Relaxed structures: Ba3Sc2Cu2O5S2

In Ba3Sc2Cu2O5S2, one Cu atom in 4 was replaced by Pd or Cd. All runs used one cell of 28 atoms, in which the atoms and the lattice relaxed.

Ba3Sc2Cu2O5S2 (I4/mmm), relaxed in r2SCAN+D3(BJ):
{"group": "I4/mmm", "cell": {"a": 4.124, "c": 26.985}, "sites": [["Ba", "2a", 0, 0, 0], ["Ba", "4e", 0, 0, 0.1467], ["Cu", "4d", 0, 0.5, 0.25], ["O", "2b", 0, 0, 0.5], ["O", "8g", 0, 0.5, 0.0836], ["S", "4e", 0, 0, 0.2971], ["Sc", "4e", 0, 0, 0.4267]]}

Pd substituting for Cu in Ba3Sc2Cu2O5S2 (I4/mmm), 1 in 4, spin-polarized, relaxed in r2SCAN:
{"group": "C222", "cell": {"a": 5.861, "b": 27.371, "c": 5.861}, "sites": [["Ba", "4k", 0.25, 0.25, 0.7499], ["Ba", "8l", 0.2478, 0.1046, 0.7479], ["Cu", "2a", 0, 0, 0], ["Cu", "2b", 0, 0.5, 0], ["Cu", "2c", 0, 0.5, 0.5], ["O", "4g", 0, 0.1672, 0], ["O", "4g", 0, 0.3322, 0], ["O", "4h", 0, 0.1671, 0.5], ["O", "4h", 0, 0.333, 0.5], ["O", "4k", 0.25, 0.25, 0.2512], ["Pd", "2d", 0, 0, 0.5], ["S", "8l", 0.2383, 0.452, 0.2382], ["Sc", "8l", 0.2492, 0.3224, 0.2494]]}

Pd substituting for Cu in Ba3Sc2Cu2O5S2 (I4/mmm), 1 in 4, spin-polarized, relaxed in PBEsol:
{"group": "C222", "cell": {"a": 5.811, "b": 26.942, "c": 5.811}, "sites": [["Ba", "4k", 0.25, 0.25, 0.7501], ["Ba", "8l", 0.2481, 0.1038, 0.7482], ["Cu", "2a", 0, 0, 0], ["Cu", "2b", 0, 0.5, 0], ["Cu", "2c", 0, 0.5, 0.5], ["O", "4g", 0, 0.1664, 0], ["O", "4g", 0, 0.333, 0], ["O", "4h", 0, 0.1661, 0.5], ["O", "4h", 0, 0.334, 0.5], ["O", "4k", 0.25, 0.25, 0.2518], ["Pd", "2d", 0, 0, 0.5], ["S", "8l", 0.2393, 0.4522, 0.2393], ["Sc", "8l", 0.2493, 0.3233, 0.2496]]}

Pd substituting for Cu in Ba3Sc2Cu2O5S2 (I4/mmm), 1 in 4, spin-polarized, relaxed in r2SCAN+D3(BJ):
{"group": "C222", "cell": {"a": 5.842, "b": 27.103, "c": 5.842}, "sites": [["Ba", "4k", 0.25, 0.25, 0.7498], ["Ba", "8l", 0.2477, 0.1041, 0.7477], ["Cu", "2a", 0, 0, 0], ["Cu", "2b", 0, 0.5, 0], ["Cu", "2c", 0, 0.5, 0.5], ["O", "4g", 0, 0.1668, 0], ["O", "4g", 0, 0.3327, 0], ["O", "4h", 0, 0.1668, 0.5], ["O", "4h", 0, 0.3333, 0.5], ["O", "4k", 0.25, 0.25, 0.2509], ["Pd", "2d", 0, 0, 0.5], ["S", "8l", 0.2383, 0.4518, 0.2383], ["Sc", "8l", 0.2492, 0.323, 0.2493]]}

Cd substituting for Cu in Ba3Sc2Cu2O5S2 (I4/mmm), 1 in 4, spin-polarized, relaxed in r2SCAN:
{"group": "C222", "cell": {"a": 5.89, "b": 27.836, "c": 5.89}, "sites": [["Ba", "4k", 0.25, 0.25, 0.7504], ["Ba", "8l", 0.249, 0.1078, 0.7493], ["Cd", "2d", 0, 0, 0.5], ["Cu", "2a", 0, 0, 0], ["Cu", "2b", 0, 0.5, 0], ["Cu", "2c", 0, 0.5, 0.5], ["O", "4g", 0, 0.169, 0], ["O", "4g", 0, 0.3298, 0], ["O", "4h", 0, 0.1687, 0.5], ["O", "4h", 0, 0.3316, 0.5], ["O", "4k", 0.25, 0.25, 0.2533], ["S", "8l", 0.2277, 0.4475, 0.2277], ["Sc", "8l", 0.2493, 0.3211, 0.2498]]}

Cd substituting for Cu in Ba3Sc2Cu2O5S2 (I4/mmm), 1 in 4, spin-polarized, relaxed in PBEsol:
{"group": "C222", "cell": {"a": 5.846, "b": 27.35, "c": 5.846}, "sites": [["Ba", "4k", 0.25, 0.25, 0.7494], ["Ba", "8l", 0.249, 0.3932, 0.7506], ["Cd", "2b", 0, 0.5, 0], ["Cu", "2a", 0, 0, 0], ["Cu", "2c", 0, 0.5, 0.5], ["Cu", "2d", 0, 0, 0.5], ["O", "4g", 0, 0.1672, 0], ["O", "4g", 0, 0.3321, 0], ["O", "4h", 0, 0.1694, 0.5], ["O", "4h", 0, 0.3321, 0.5], ["O", "4k", 0.25, 0.25, 0.2462], ["S", "8l", 0.2274, 0.0519, 0.2724], ["Sc", "8l", 0.2494, 0.178, 0.25]]}

Cd substituting for Cu in Ba3Sc2Cu2O5S2 (I4/mmm), 1 in 4, spin-polarized, relaxed in r2SCAN+D3(BJ):
{"group": "C222", "cell": {"a": 5.872, "b": 27.546, "c": 5.872}, "sites": [["Ba", "4k", 0.25, 0.25, 0.7494], ["Ba", "8l", 0.2487, 0.3928, 0.7509], ["Cd", "2b", 0, 0.5, 0], ["Cu", "2a", 0, 0, 0], ["Cu", "2c", 0, 0.5, 0.5], ["Cu", "2d", 0, 0, 0.5], ["O", "4g", 0, 0.1679, 0], ["O", "4g", 0, 0.3318, 0], ["O", "4h", 0, 0.1698, 0.5], ["O", "4h", 0, 0.3315, 0.5], ["O", "4k", 0.25, 0.25, 0.2465], ["S", "8l", 0.2277, 0.0526, 0.2723], ["Sc", "8l", 0.2493, 0.1783, 0.2501]]}
